Relaxed structures: SnGe2Si5

In SnGe2Si5, one Ge atom in 8 (next to 1 Ge and 3 Si) was replaced by Al, Ga or Sb. All runs used one cell of 32 atoms, in which the atoms and the lattice relaxed.

SnGe2Si5 (P3m1), relaxed in r2SCAN (VASP):
{"group": "P3m1", "cell": {"a": 3.966, "c": 13.117}, "sites": [["Ge", "1b", "1/3", "2/3", 0.4201], ["Ge", "1b", "1/3", "2/3", 0.6056], ["Si", "1a", 0, 0, 0.1387], ["Si", "1b", "1/3", "2/3", 0.083], ["Si", "1b", "1/3", "2/3", 0.9034], ["Si", "1c", "2/3", "1/3", 0.6656], ["Si", "1c", "2/3", "1/3", 0.8467], ["Sn", "1a", 0, 0, 0.3371]]}

SnGe2Si5 (P3m1), relaxed in PBEsol (GPAW):
{"group": "P3m1", "cell": {"a": 3.958, "c": 13.115}, "sites": [["Ge", "1b", "1/3", "2/3", 0.4206], ["Ge", "1b", "1/3", "2/3", 0.6067], ["Si", "1a", 0, 0, 0.1374], ["Si", "1b", "1/3", "2/3", 0.0826], ["Si", "1b", "1/3", "2/3", 0.9031], ["Si", "1c", "2/3", "1/3", 0.6668], ["Si", "1c", "2/3", "1/3", 0.8477], ["Sn", "1a", 0, 0, 0.3351]]}

Al substituting for Ge (next to 1 Ge and 3 Si) in SnGe2Si5 (P3m1), 1 in 8, relaxed in r2SCAN (VASP):
{"group": "P3m1", "cell": {"a": 7.917, "c": 13.203}, "sites": [["Al", "1a", 0, 0, 0.3938], ["Ge", "1a", 0, 0, 0.5779], ["Ge", "3d", 0.0032, 0.5016, 0.3917], ["Ge", "3d", 0.5009, 0.0018, 0.577], ["Si", "1a", 0, 0, 0.0974], ["Si", "1a", 0, 0, 0.9185], ["Si", "1b", "1/3", "2/3", 0.8613], ["Si", "1c", "2/3", "1/3", 0.1536], ["Si", "1c", "2/3", "1/3", 0.3345], ["Si", "3d", 0.0001, 0.5, 0.9182], ["Si", "3d", 0.0006, 0.5003, 0.0965], ["Si", "3d", 0.1664, 0.3329, 0.3338], ["Si", "3d", 0.1674, 0.3348, 0.1541], ["Si", "3d", 0.3341, 0.1671, 0.8627], ["Sn", "1b", "1/3", "2/3", 0.6632], ["Sn", "3d", 0.3316, 0.1658, 0.6659]]}

Al substituting for Ge (next to 1 Ge and 3 Si) in SnGe2Si5 (P3m1), 1 in 8, relaxed in PBEsol (GPAW):
{"group": "P3m1", "cell": {"a": 7.91, "c": 13.192}, "sites": [["Al", "1a", 0, 0, 0.3933], ["Ge", "1a", 0, 0, 0.578], ["Ge", "3d", 0.0032, 0.5016, 0.3916], ["Ge", "3d", 0.5011, 0.0021, 0.5773], ["Si", "1a", 0, 0, 0.0975], ["Si", "1a", 0, 0, 0.9185], ["Si", "1b", "1/3", "2/3", 0.8612], ["Si", "1c", "2/3", "1/3", 0.1533], ["Si", "1c", "2/3", "1/3", 0.3343], ["Si", "3d", 0.0002, 0.5001, 0.9181], ["Si", "3d", 0.0006, 0.5003, 0.0965], ["Si", "3d", 0.1663, 0.3325, 0.3335], ["Si", "3d", 0.1674, 0.3347, 0.1538], ["Si", "3d", 0.3341, 0.1671, 0.8628], ["Sn", "1b", "1/3", "2/3", 0.6635], ["Sn", "3d", 0.3315, 0.1657, 0.6665]]}

Ga substituting for Ge (next to 1 Ge and 3 Si) in SnGe2Si5 (P3m1), 1 in 8, relaxed in r2SCAN (VASP):
{"group": "P3m1", "cell": {"a": 7.906, "c": 13.188}, "sites": [["Ga", "1a", 0, 0, 0.3916], ["Ge", "1a", 0, 0, 0.5746], ["Ge", "3d", 0.0031, 0.5016, 0.392], ["Ge", "3d", 0.501, 0.002, 0.5772], ["Si", "1a", 0, 0, 0.0977], ["Si", "1a", 0, 0, 0.9188], ["Si", "1b", "1/3", "2/3", 0.8614], ["Si", "1c", "2/3", "1/3", 0.1539], ["Si", "1c", "2/3", "1/3", 0.3347], ["Si", "3d", 0.0001, 0.5, 0.9182], ["Si", "3d", 0.0006, 0.5003, 0.0968], ["Si", "3d", 0.1652, 0.3304, 0.3346], ["Si", "3d", 0.1672, 0.3345, 0.1546], ["Si", "3d", 0.3338, 0.1669, 0.8625], ["Sn", "1b", "1/3", "2/3", 0.6633], ["Sn", "3d", 0.3302, 0.1651, 0.6654]]}

Ga substituting for Ge (next to 1 Ge and 3 Si) in SnGe2Si5 (P3m1), 1 in 8, relaxed in PBEsol (GPAW):
{"group": "P3m1", "cell": {"a": 7.904, "c": 13.179}, "sites": [["Ga", "1a", 0, 0, 0.3917], ["Ge", "1a", 0, 0, 0.5752], ["Ge", "3d", 0.0031, 0.5016, 0.3919], ["Ge", "3d", 0.5012, 0.0023, 0.5776], ["Si", "1a", 0, 0, 0.0978], ["Si", "1a", 0, 0, 0.9188], ["Si", "1b", "1/3", "2/3", 0.8612], ["Si", "1c", "2/3", "1/3", 0.1534], ["Si", "1c", "2/3", "1/3", 0.3344], ["Si", "3d", 0.0002, 0.5001, 0.918], ["Si", "3d", 0.0006, 0.5003, 0.0967], ["Si", "3d", 0.1656, 0.3312, 0.3342], ["Si", "3d", 0.1673, 0.3346, 0.1541], ["Si", "3d", 0.3338, 0.1669, 0.8627], ["Sn", "1b", "1/3", "2/3", 0.6636], ["Sn", "3d", 0.3301, 0.165, 0.6661]]}

Sb substituting for Ge (next to 1 Ge and 3 Si) in SnGe2Si5 (P3m1), 1 in 8, relaxed in r2SCAN (VASP):
{"group": "P3m1", "cell": {"a": 7.992, "c": 13.123}, "sites": [["Ge", "1a", 0, 0, 0.5958], ["Ge", "3d", 0.0023, 0.5012, 0.5803], ["Ge", "3d", 0.5015, 0.003, 0.3943], ["Sb", "1a", 0, 0, 0.3965], ["Si", "1a", 0, 0, 0.0972], ["Si", "1a", 0, 0, 0.9167], ["Si", "1b", "1/3", "2/3", 0.8628], ["Si", "1c", "2/3", "1/3", 0.151], ["Si", "1c", "2/3", "1/3", 0.3317], ["Si", "3d", 0, 0.5, 0.9171], ["Si", "3d", 0.1675, 0.335, 0.1496], ["Si", "3d", 0.1765, 0.353, 0.3293], ["Si", "3d", 0.3343, 0.1671, 0.8633], ["Si", "3d", 0.5002, 0.0004, 0.0962], ["Sn", "1b", "1/3", "2/3", 0.6639], ["Sn", "3d", 0.3414, 0.1707, 0.6647]]}

Sb substituting for Ge (next to 1 Ge and 3 Si) in SnGe2Si5 (P3m1), 1 in 8, relaxed in PBEsol (GPAW):
{"group": "P3m1", "cell": {"a": 7.982, "c": 13.104}, "sites": [["Ge", "1a", 0, 0, 0.5956], ["Ge", "3d", 0.0028, 0.5014, 0.5806], ["Ge", "3d", 0.5017, 0.0035, 0.394], ["Sb", "1a", 0, 0, 0.3957], ["Si", "1a", 0, 0, 0.0971], ["Si", "1a", 0, 0, 0.9165], ["Si", "1b", "1/3", "2/3", 0.8638], ["Si", "1c", "2/3", "1/3", 0.1502], ["Si", "1c", "2/3", "1/3", 0.331], ["Si", "3d", 0.1673, 0.3347, 0.1488], ["Si", "3d", 0.1763, 0.3525, 0.3287], ["Si", "3d", 0.3342, 0.1671, 0.8638], ["Si", "3d", 0.5001, 0.0001, 0.917], ["Si", "3d", 0.5002, 0.0005, 0.0964], ["Sn", "1b", "1/3", "2/3", 0.6655], ["Sn", "3d", 0.3417, 0.1709, 0.6656]]}
